Relaxed structures: WMoCo6

In WMoCo6, every Co atom was replaced by Ni, Ru or Rh. Each began in the structure of WMoCo6, and the atoms and the lattice relaxed within its symmetry.

WMoNi6 (P-6m2), relaxed in PBEsol (SIESTA):
{"group": "P-6m2", "cell": {"a": 5.029, "c": 4.206}, "sites": [["Mo", "1a", 0, 0, 0], ["Ni", "3j", 0.5002, 0.0004, 0], ["Ni", "3k", 0.3323, 0.1662, 0.5], ["W", "1d", "1/3", "2/3", 0.5]]}

WMoRu6 (P-6m2), relaxed in PBE (VASP):
{"group": "P-6m2", "cell": {"a": 5.499, "c": 4.361}, "sites": [["Mo", "1a", 0, 0, 0], ["Ru", "3j", 0.5004, 0.0008, 0], ["Ru", "3k", 0.3327, 0.1664, 0.5], ["W", "1d", "1/3", "2/3", 0.5]]}

WMoRh6 (P-6m2), relaxed in r2SCAN (GPAW):
{"group": "P-6m2", "cell": {"a": 5.486, "c": 4.358}, "sites": [["Mo", "1a", 0, 0, 0], ["Rh", "3j", 0.0001, 0.5, 0], ["Rh", "3k", 0.3319, 0.1659, 0.5], ["W", "1d", "1/3", "2/3", 0.5]]}

WMoRu6 (P-6m2), held on the lattice of WMoCo6, relaxed in PBE (VASP):
{"group": "P-6m2", "cell": {"a": 5.103, "c": 4.087}, "sites": [["Mo", "1a", 0, 0, 0], ["Ru", "3j", 0.5009, 0.0018, 0], ["Ru", "3k", 0.3333, 0.1666, 0.5], ["W", "1d", "1/3", "2/3", 0.5]]}

WMoRu6 (P-6m2), held on the lattice of WMoCo6, relaxed in PBEsol (SIESTA):
{"group": "P-6m2", "cell": {"a": 5.052, "c": 4.046}, "sites": [["Mo", "1a", 0, 0, 0], ["Ru", "3j", 0.5008, 0.0016, 0], ["Ru", "3k", 0.3332, 0.1666, 0.5], ["W", "1d", "1/3", "2/3", 0.5]]}
